Relaxed structures: HfTi2NbSi4

Biaxial strain was applied to HfTi2NbSi4 in the (001) plane. Positive strain is tensile. Indices refer to the conventional cell of the ordered crystal (Pmmm). The atoms and the rest of the lattice relaxed, so that the only stress is the imposed one.

HfTi2NbSi4 (Pmmm), -2.4% biaxial strain in the (001) plane, relaxed in r2SCAN:
{"group": "Pmmm", "cell": {"a": 3.569, "b": 4.389, "c": 7.748}, "sites": [["Hf", "1g", 0, 0.5, 0.5], ["Nb", "1e", 0, 0.5, 0], ["Si", "2q", 0, 0, 0.2466], ["Si", "2t", 0.5, 0.5, 0.2454], ["Ti", "1b", 0.5, 0, 0], ["Ti", "1d", 0.5, 0, 0.5]]}

HfTi2NbSi4 (Pmmm), -2.4% biaxial strain in the (001) plane, relaxed in PBE:
{"group": "Pmmm", "cell": {"a": 3.584, "b": 4.414, "c": 7.778}, "sites": [["Hf", "1g", 0, 0.5, 0.5], ["Nb", "1e", 0, 0.5, 0], ["Si", "2q", 0, 0, 0.2463], ["Si", "2t", 0.5, 0.5, 0.2451], ["Ti", "1b", 0.5, 0, 0], ["Ti", "1d", 0.5, 0, 0.5]]}

HfTi2NbSi4 (Pmmm), -1.2% biaxial strain in the (001) plane, relaxed in r2SCAN:
{"group": "Pmmm", "cell": {"a": 3.613, "b": 4.443, "c": 7.652}, "sites": [["Hf", "1g", 0, 0.5, 0.5], ["Nb", "1e", 0, 0.5, 0], ["Si", "2q", 0, 0, 0.2464], ["Si", "2t", 0.5, 0.5, 0.2454], ["Ti", "1b", 0.5, 0, 0], ["Ti", "1d", 0.5, 0, 0.5]]}

HfTi2NbSi4 (Pmmm), -1.2% biaxial strain in the (001) plane, relaxed in PBE:
{"group": "Pmmm", "cell": {"a": 3.628, "b": 4.469, "c": 7.679}, "sites": [["Hf", "1g", 0, 0.5, 0.5], ["Nb", "1e", 0, 0.5, 0], ["Si", "2q", 0, 0, 0.2462], ["Si", "2t", 0.5, 0.5, 0.245], ["Ti", "1b", 0.5, 0, 0], ["Ti", "1d", 0.5, 0, 0.5]]}

HfTi2NbSi4 (Pmmm), +1.2% biaxial strain in the (001) plane, relaxed in r2SCAN:
{"group": "Pmmm", "cell": {"a": 3.701, "b": 4.551, "c": 7.484}, "sites": [["Hf", "1g", 0, 0.5, 0.5], ["Nb", "1e", 0, 0.5, 0], ["Si", "2q", 0, 0, 0.2464], ["Si", "2t", 0.5, 0.5, 0.2453], ["Ti", "1b", 0.5, 0, 0], ["Ti", "1d", 0.5, 0, 0.5]]}

HfTi2NbSi4 (Pmmm), +1.2% biaxial strain in the (001) plane, relaxed in PBE:
{"group": "Pmmm", "cell": {"a": 3.716, "b": 4.577, "c": 7.505}, "sites": [["Hf", "1g", 0, 0.5, 0.5], ["Nb", "1e", 0, 0.5, 0], ["Si", "2q", 0, 0, 0.2462], ["Si", "2t", 0.5, 0.5, 0.245], ["Ti", "1b", 0.5, 0, 0], ["Ti", "1d", 0.5, 0, 0.5]]}

HfTi2NbSi4 (Pmmm), +2.4% biaxial strain in the (001) plane, relaxed in r2SCAN:
{"group": "Pmmm", "cell": {"a": 3.745, "b": 4.605, "c": 7.398}, "sites": [["Hf", "1g", 0, 0.5, 0.5], ["Nb", "1e", 0, 0.5, 0], ["Si", "2q", 0, 0, 0.2465], ["Si", "2t", 0.5, 0.5, 0.2454], ["Ti", "1b", 0.5, 0, 0], ["Ti", "1d", 0.5, 0, 0.5]]}

HfTi2NbSi4 (Pmmm), +2.4% biaxial strain in the (001) plane, relaxed in PBE:
{"group": "Pmmm", "cell": {"a": 3.76, "b": 4.631, "c": 7.417}, "sites": [["Hf", "1g", 0, 0.5, 0.5], ["Nb", "1e", 0, 0.5, 0], ["Si", "2q", 0, 0, 0.2462], ["Si", "2t", 0.5, 0.5, 0.245], ["Ti", "1b", 0.5, 0, 0], ["Ti", "1d", 0.5, 0, 0.5]]}

HfTi2NbSi4 (Pmmm), +2.4% biaxial strain in the (001) plane, other dimensions held, relaxed in r2SCAN:
{"group": "Pmmm", "cell": {"a": 3.745, "b": 4.605, "c": 7.567}, "sites": [["Hf", "1g", 0, 0.5, 0.5], ["Nb", "1e", 0, 0.5, 0], ["Si", "2q", 0, 0, 0.2463], ["Si", "2t", 0.5, 0.5, 0.2451], ["Ti", "1b", 0.5, 0, 0], ["Ti", "1d", 0.5, 0, 0.5]]}

HfTi2NbSi4 (Pmmm), +2.4% biaxial strain in the (001) plane, other dimensions held, relaxed in PBE:
{"group": "Pmmm", "cell": {"a": 3.76, "b": 4.631, "c": 7.591}, "sites": [["Hf", "1g", 0, 0.5, 0.5], ["Nb", "1e", 0, 0.5, 0], ["Si", "2q", 0, 0, 0.246], ["Si", "2t", 0.5, 0.5, 0.2447], ["Ti", "1b", 0.5, 0, 0], ["Ti", "1d", 0.5, 0, 0.5]]}
